Relaxed structures: WRu6Al5

In WRu6Al5, every Al atom was replaced by Si or Ti. Each began in the structure of WRu6Al5, and the atoms and the lattice relaxed within its symmetry.

WRu6Si5 (Cmmm), unstable to distortion according to a learned potential, relaxed in PBEsol (our DFT code):
{"group": "Cmmm", "cell": {"a": 4.123, "b": 12.412, "c": 6.023}, "sites": [["Ru", "4l", 0, 0.5, 0.2656], ["Ru", "8n", 0, 0.1688, 0.2559], ["Si", "2d", 0, 0, 0.5], ["Si", "4i", 0, 0.3378, 0], ["Si", "4j", 0, 0.3335, 0.5], ["W", "2a", 0, 0, 0]]}

WRu6Si5 (Cmmm), unstable to distortion according to a learned potential, relaxed in r2SCAN+SOC (our DFT code):
{"group": "Cmmm", "cell": {"a": 4.132, "b": 12.431, "c": 6.037}, "sites": [["Ru", "4l", 0, 0.5, 0.266], ["Ru", "8n", 0, 0.1689, 0.2559], ["Si", "2d", 0, 0, 0.5], ["Si", "4i", 0, 0.3376, 0], ["Si", "4j", 0, 0.3335, 0.5], ["W", "2a", 0, 0, 0]]}

WRu6Si5 (Cmmm), unstable to distortion according to a learned potential, relaxed in HSE06 (our DFT code):
{"group": "Cmmm", "cell": {"a": 4.118, "b": 12.408, "c": 6.001}, "sites": [["Ru", "4l", 0, 0.5, 0.2658], ["Ru", "8n", 0, 0.1687, 0.2547], ["Si", "2d", 0, 0, 0.5], ["Si", "4i", 0, 0.3377, 0], ["Si", "4j", 0, 0.3336, 0.5], ["W", "2a", 0, 0, 0]]}

WRu6Si5 (Cmmm), unstable to distortion according to a learned potential, relaxed in HSEsol (our DFT code):
{"group": "Cmmm", "cell": {"a": 4.095, "b": 12.336, "c": 5.968}, "sites": [["Ru", "4l", 0, 0.5, 0.2659], ["Ru", "8n", 0, 0.1688, 0.2548], ["Si", "2d", 0, 0, 0.5], ["Si", "4i", 0, 0.3376, 0], ["Si", "4j", 0, 0.3336, 0.5], ["W", "2a", 0, 0, 0]]}

WRu6Ti5 (Cmmm), relaxed in PBEsol (our DFT code):
{"group": "Cmmm", "cell": {"a": 4.317, "b": 12.949, "c": 6.1}, "sites": [["Ru", "4l", 0, 0.5, 0.2524], ["Ru", "8n", 0, 0.1668, 0.2512], ["Ti", "2d", 0, 0, 0.5], ["Ti", "4i", 0, 0.3336, 0], ["Ti", "4j", 0, 0.3335, 0.5], ["W", "2a", 0, 0, 0]]}

WRu6Ti5 (Cmmm), relaxed in MS-PBEl (VASP):
{"group": "Cmmm", "cell": {"a": 4.346, "b": 13.021, "c": 6.154}, "sites": [["Ru", "4l", 0, 0.5, 0.2516], ["Ru", "8n", 0, 0.1666, 0.2507], ["Ti", "2d", 0, 0, 0.5], ["Ti", "4i", 0, 0.3337, 0], ["Ti", "4j", 0, 0.3334, 0.5], ["W", "2a", 0, 0, 0]]}

WRu6Ti5 (Cmmm), relaxed in r2SCAN+SOC (our DFT code):
{"group": "Cmmm", "cell": {"a": 4.343, "b": 13.024, "c": 6.139}, "sites": [["Ru", "4l", 0, 0.5, 0.2517], ["Ru", "8n", 0, 0.1666, 0.2508], ["Ti", "2d", 0, 0, 0.5], ["Ti", "4i", 0, 0.3336, 0], ["Ti", "4j", 0, 0.3335, 0.5], ["W", "2a", 0, 0, 0]]}

WRu6Ti5 (Cmmm), relaxed in HSE06 (our DFT code):
{"group": "Cmmm", "cell": {"a": 4.325, "b": 12.964, "c": 6.118}, "sites": [["Ru", "4l", 0, 0.5, 0.2518], ["Ru", "8n", 0, 0.1667, 0.2508], ["Ti", "2d", 0, 0, 0.5], ["Ti", "4i", 0, 0.3335, 0], ["Ti", "4j", 0, 0.3334, 0.5], ["W", "2a", 0, 0, 0]]}

WRu6Ti5 (Cmmm), relaxed in HSEsol (our DFT code):
{"group": "Cmmm", "cell": {"a": 4.296, "b": 12.875, "c": 6.074}, "sites": [["Ru", "4l", 0, 0.5, 0.252], ["Ru", "8n", 0, 0.1668, 0.251], ["Ti", "2d", 0, 0, 0.5], ["Ti", "4i", 0, 0.3335, 0], ["Ti", "4j", 0, 0.3334, 0.5], ["W", "2a", 0, 0, 0]]}

WRu6Ti5 (Cmmm), relaxed in LDA (SIESTA):
{"group": "Cmmm", "cell": {"a": 4.294, "b": 12.88, "c": 6.073}, "sites": [["Ru", "4l", 0, 0.5, 0.2529], ["Ru", "8n", 0, 0.167, 0.2514], ["Ti", "2d", 0, 0, 0.5], ["Ti", "4i", 0, 0.3335, 0], ["Ti", "4j", 0, 0.3336, 0.5], ["W", "2a", 0, 0, 0]]}

WRu6Ti5 (Cmmm), held on the lattice of WRu6Al5, relaxed in r2SCAN (our DFT code):
{"group": "Cmmm", "cell": {"a": 4.255, "b": 12.718, "c": 6.004}, "sites": [["Ru", "4l", 0, 0.5, 0.2531], ["Ru", "8n", 0, 0.1672, 0.2517], ["Ti", "2d", 0, 0, 0.5], ["Ti", "4i", 0, 0.3336, 0], ["Ti", "4j", 0, 0.3335, 0.5], ["W", "2a", 0, 0, 0]]}

WRu6Ti5 (Cmmm), held on the lattice of WRu6Al5, relaxed in PBEsol (our DFT code):
{"group": "Cmmm", "cell": {"a": 4.243, "b": 12.682, "c": 5.99}, "sites": [["Ru", "4l", 0, 0.5, 0.2537], ["Ru", "8n", 0, 0.1673, 0.252], ["Ti", "2d", 0, 0, 0.5], ["Ti", "4i", 0, 0.3336, 0], ["Ti", "4j", 0, 0.3335, 0.5], ["W", "2a", 0, 0, 0]]}

WRu6Ti5 (Cmmm), held on the lattice of WRu6Al5, relaxed in r2SCAN+SOC (our DFT code):
{"group": "Cmmm", "cell": {"a": 4.255, "b": 12.716, "c": 6.005}, "sites": [["Ru", "4l", 0, 0.5, 0.2531], ["Ru", "8n", 0, 0.1671, 0.2516], ["Ti", "2d", 0, 0, 0.5], ["Ti", "4i", 0, 0.3336, 0], ["Ti", "4j", 0, 0.3335, 0.5], ["W", "2a", 0, 0, 0]]}

WRu6Ti5 (Cmmm), held on the lattice of WRu6Al5, relaxed in HSE06 (our DFT code):
{"group": "Cmmm", "cell": {"a": 4.241, "b": 12.667, "c": 5.98}, "sites": [["Ru", "4l", 0, 0.5, 0.253], ["Ru", "8n", 0, 0.1671, 0.2515], ["Ti", "2d", 0, 0, 0.5], ["Ti", "4i", 0, 0.3335, 0], ["Ti", "4j", 0, 0.3335, 0.5], ["W", "2a", 0, 0, 0]]}

WRu6Ti5 (Cmmm), held on the lattice of WRu6Al5, relaxed in HSEsol (our DFT code):
{"group": "Cmmm", "cell": {"a": 4.217, "b": 12.595, "c": 5.947}, "sites": [["Ru", "4l", 0, 0.5, 0.2532], ["Ru", "8n", 0, 0.1672, 0.2517], ["Ti", "2d", 0, 0, 0.5], ["Ti", "4i", 0, 0.3335, 0], ["Ti", "4j", 0, 0.3335, 0.5], ["W", "2a", 0, 0, 0]]}
